Computed properties of Hf2PdCu2 (P4/mbm)

The starting structure is a calculated one from the Alexandria database (agm002973453).

Method
r2SCAN: meta-GGA DFT (our DFT code), gave the structure
HSE06: hybrid DFT (our DFT code), at the r2SCAN geometry
PBEsol: plane-wave DFT (our DFT code), relaxed for itself
SevenNet-l3i5: machine-learned potential, relaxed for itself

Computing times, on virtual CPUs of a shared AMD EPYC server
Method | k-points | One run
r2SCAN (our DFT code) | 5×5×9 | 54 s on 1 CPU
r2SCAN (VASP) | 5×5×9 | not given
PBEsol (our DFT code) | 5×5×9 | 42 s on 1 CPU
r2SCAN+SOC (our DFT code) | 5×5×9 | 1.8 min on 2 CPUs
HSE06 (our DFT code) | 5×5×9 | 50 s on 8 CPUs
HISS (our DFT code) | 5×5×9 | 65 s on 8 CPUs
SevenNet-l3i5 | n/a | under 1 s on 1 CPU
One run is the wall time to compute the 10-atom cell from scratch, at fixed geometry with those k-points, plus any analysis of its bands, orbitals and charges, which differs between methods.

HSE06 tends to make a metal's bands too wide and its moments too large, so a GGA is often nearer to measurement. The density of states is a broadened average over interpolated bands, and can be 20% or more from the value at the Fermi level itself.

Structure
The crystal is tetragonal (P4/mbm). Its primitive cell in POSCAR format:
Hf2PdCu2
1.0
6.8665 0 0
0 6.8665 0
0 0 3.441
Cu Pd Hf
4 2 4
Direct
0.3756 0.8756 0.5
0.6244 0.1244 0.5
0.1244 0.3756 0.5
0.8756 0.6244 0.5
0 0 0.5
0.5 0.5 0.5
0.1748 0.6748 0
0.8252 0.3252 0
0.3252 0.1748 0
0.6748 0.8252 0

Properties
Property | r2SCAN | HSE06 | PBEsol | SevenNet-l3i5
Formation energy (eV/atom) | −0.327 | n/a | −0.326 | −0.350
Volume per atom (Å³) | 16.22 | n/a | 15.94 | 16.49
Bulk modulus (GPa) | n/a | n/a | 161 | 160
Density of states at E_F (states/eV per atom) | 0.71 | 0.57 | 0.77 | n/a
Shear modulus (GPa) | n/a | n/a | 61 | 38
Debye temperature from elasticity (K) | n/a | n/a | 294 | 238
Highest phonon at Γ (cm⁻¹) | n/a | n/a | 273 | 285

It has no band gap in r2SCAN. It has none in HSE06 or HISS either.

Stability
At 0 K, PBEsol finds no imaginary vibration at the zone centre, though SevenNet-l3i5 finds it unstable, with imaginary vibration in a supercell of 40 atoms (down to 56i cm⁻¹).